Cd3MgS2Te2 (Pm)

This crystal was modelled from Cd3HgS2Te2 (Pm; itself made from CdS by substitution) by replacing Hg by Mg.

Method
The geometry is from HSE06 (VASP, 450 eV cutoff) under symmetry constraints. Values from r2SCAN (VASP), the machine-learned potential MACE-MPA-0 and PBEsol (VASP) follow a separate relaxation.

Computing times, on virtual CPUs of a shared Intel Xeon server
Method | k-points | One run
HSE06 (VASP) | 2×4×2 | 5 min on 8 CPUs
PBEsol (VASP) | 5×8×5 | 3.3 min on 1 CPU
r2SCAN (VASP) | 5×8×5 | 4.8 min on 4 CPUs
MACE-MPA-0 | n/a | under 1 s on 1 CPU
One run is the wall time to compute the 8-atom cell from scratch, at fixed geometry with those k-points, plus any analysis of its bands, orbitals and charges, which differs between methods. Semilocal runs correct the energies, forces and stresses of HSE06 (VASP) for a coarse k-mesh, and a single run's time leaves them out.

Spin-orbit coupling is left out of the properties listed below, though the crystal holds Te. The formation energy's elemental references include the S8 molecule. The HSE06 k-mesh is coarse, which can put its gap about 0.05 eV off.

Properties
Property | HSE06 | r2SCAN | MACE-MPA-0 | PBEsol
Band gap (eV) | 1.19 | 0.76 | n/a | 0.24
Formation energy (eV/atom) | −0.754 | −0.780 | −0.649 | −0.587
Volume per atom (Å³) | 29.61 | 29.57 | 30.78 | 28.87
Bulk modulus (GPa) | n/a | n/a | 41 | n/a
Harmonic-mean electron mass (m_e) | n/a | 0.147 | n/a | n/a
Harmonic-mean hole mass (m_e) | n/a | 0.35 | n/a | n/a

In HSE06 the gap is direct; the valence edge is mainly Te p; the conduction edge is mainly Cd s and S s.

Stability
At 0 K, MACE-MPA-0 finds no imaginary vibration in a supercell of 16 atoms.

Structure
The crystal is monoclinic (Pm). Its primitive cell in POSCAR format:
Cd3MgS2Te2
1.0
7.5869 0 0.015
0 4.3758 0
-2.5149 0 7.1306
S Cd Te Mg
2 3 2 1
Direct
0.3726 0.5 0.6244
0.376 0 0.125
0.0204 0 0.0049
0.4769 0.5 0.9933
0.4776 0 0.4917
0.873 0 0.6165
0.8708 0.5 0.1313
0.0328 0.5 0.5129

Mg has 1 S at 2.43 and 3 Te at 2.74 Å.